Relaxed structures: WMoS3Te

In WMoS3Te, one S atom in 18 (site 1 of 3) was replaced by As, Br or Sb. All runs used one cell of 36 atoms, in which the atoms and the lattice relaxed.

As substituting for S (site 1 of 3) in WMoS3Te (P-6m2), 1 in 18, spin-polarized, relaxed in PBE+D3(BJ) (GPAW):
{"group": "P31m", "cell": {"a": 5.595, "c": 24.934}, "sites": [["As", "1a", 0, 0, 0.8086], ["Mo", "1a", 0, 0, 0.5009], ["Mo", "1a", 0, 0, 0.9975], ["Mo", "2b", "1/3", "2/3", 0.5009], ["Mo", "2b", "1/3", "2/3", 0.9981], ["S", "1a", 0, 0, 0.1983], ["S", "1a", 0, 0, 0.3226], ["S", "1a", 0, 0, 0.6793], ["S", "2b", "1/3", "2/3", 0.1982], ["S", "2b", "1/3", "2/3", 0.3226], ["S", "2b", "1/3", "2/3", 0.6778], ["S", "2b", "1/3", "2/3", 0.8017], ["S", "3c", 0, 0.3332, 0.5627], ["S", "3c", 0, 0.3334, 0.4392], ["Te", "3c", 0, 0.3328, 0.0752], ["Te", "3c", 0, 0.3338, 0.9203], ["W", "3c", 0, 0.3333, 0.2604], ["W", "3c", 0, 0.3364, 0.7401]]}

Br substituting for S (site 1 of 3) in WMoS3Te (P-6m2), 1 in 18, spin-polarized, relaxed in PBE+D3(BJ) (GPAW):
{"group": "P31m", "cell": {"a": 5.604, "c": 25.153}, "sites": [["Br", "1a", 0, 0, 0.8076], ["Mo", "1a", 0, 0, 0.0013], ["Mo", "1a", 0, 0, 0.4994], ["Mo", "2b", "1/3", "2/3", 0.0015], ["Mo", "2b", "1/3", "2/3", 0.4994], ["S", "1a", 0, 0, 0.1995], ["S", "1a", 0, 0, 0.3226], ["S", "1a", 0, 0, 0.6788], ["S", "2b", "1/3", "2/3", 0.1995], ["S", "2b", "1/3", "2/3", 0.3226], ["S", "2b", "1/3", "2/3", 0.674], ["S", "2b", "1/3", "2/3", 0.7993], ["S", "3c", 0, 0.333, 0.5605], ["S", "3c", 0, 0.3335, 0.4384], ["Te", "3c", 0, 0.3331, 0.0779], ["Te", "3c", 0, 0.3347, 0.9252], ["W", "3c", 0, 0.3333, 0.2611], ["W", "3c", 0, 0.3476, 0.7366]]}

Sb substituting for S (site 1 of 3) in WMoS3Te (P-6m2), 1 in 18, spin-polarized, relaxed in PBE+D3(BJ) (GPAW):
{"group": "P31m", "cell": {"a": 5.604, "c": 25.158}, "sites": [["Mo", "1a", 0, 0, 0.0004], ["Mo", "1a", 0, 0, 0.4995], ["Mo", "2b", "1/3", "2/3", 0.002], ["Mo", "2b", "1/3", "2/3", 0.4996], ["S", "1a", 0, 0, 0.2001], ["S", "1a", 0, 0, 0.3231], ["S", "1a", 0, 0, 0.677], ["S", "2b", "1/3", "2/3", 0.2], ["S", "2b", "1/3", "2/3", 0.323], ["S", "2b", "1/3", "2/3", 0.6735], ["S", "2b", "1/3", "2/3", 0.7973], ["S", "3c", 0, 0.333, 0.5608], ["S", "3c", 0, 0.3335, 0.4385], ["Sb", "1a", 0, 0, 0.8128], ["Te", "3c", 0, 0.3317, 0.078], ["Te", "3c", 0, 0.3369, 0.9245], ["W", "3c", 0, 0.3333, 0.2615], ["W", "3c", 0, 0.3414, 0.7354]]}
